Computed properties of LaB3O6 (C2)

This crystal was modelled from BiB3O6 (C2) by replacing Bi by La.

How was it computed?
Structure relaxed by PBE in our DFT code. Also run on that structure: the hybrid HSE06 (our DFT code). Relaxed separately: the machine-learned potential MACE-MPA-0.

Computing times, on virtual CPUs of a shared Intel Xeon (Granite Rapids) server
Method | k-points | One run
PBE (our DFT code) | 6×6×4 | 45 s on 1 CPU
LAK (VASP) | 6×6×4 | not given
HSE06 (our DFT code) | 3×3×2 | 49 s on 1 CPU
G0W0@PBE (VASP) | 3×3×2 | not given
MACE-MPA-0 | n/a | under 1 s on 1 CPU
One run is the wall time to compute the 10-atom cell from scratch, at fixed geometry with those k-points, plus any analysis of its bands, orbitals and charges, which differs between methods.

The cell's proportions changed by 23% as it relaxed.

Where are the atoms?
The crystal is monoclinic (C2). Its primitive cell in POSCAR format:
LaB3O6
1.0
1.0111 -3.0367 3.0077
1.0111 3.0367 3.0077
-6.6613 0 -0.2162
B O La
3 6 1
Direct
0.2804 0.7196 0.5
0.1849 0.2924 0.6883
0.7076 0.8151 0.3117
0.2534 0.4079 0.5347
0.5921 0.7466 0.4653
0.0561 0.4465 0.8535
0.5535 0.9439 0.1465
0.0256 0.7493 0.3096
0.2507 0.9744 0.6904
0.0108 0.9892 0

La has 6 O at 2.36 to 2.53 Å.

What does the calculation predict?
Property | Method and value
Band gap (eV) | PBE gives 4.72, HSE06 gives 6.77
Formation energy (eV/atom) | PBE gives −2.726, MACE-MPA-0 gives −2.908
Volume per atom (Å³) | PBE gives 12.04, MACE-MPA-0 gives 12.29
Harmonic-mean hole mass (m_e) | PBE gives 3.33
Highest TO phonon at Γ (cm⁻¹) | PBE gives 1412, MACE-MPA-0 gives 1380

In PBE the gap is indirect; the valence edge is mainly O p; the conduction edge is mainly La f. Local-orbital PBEsol in the program CP2K disagrees on the volume per atom, giving 10.88 Å³. Local-orbital WC in the program SIESTA has no result, as its relaxation didn't settle in 14 steps. r2SCAN+D4 in our DFT code has no result, as it relaxes the crystal to another structure.

What is known of its stability?
At 0 K, PBE finds it unstable against strain.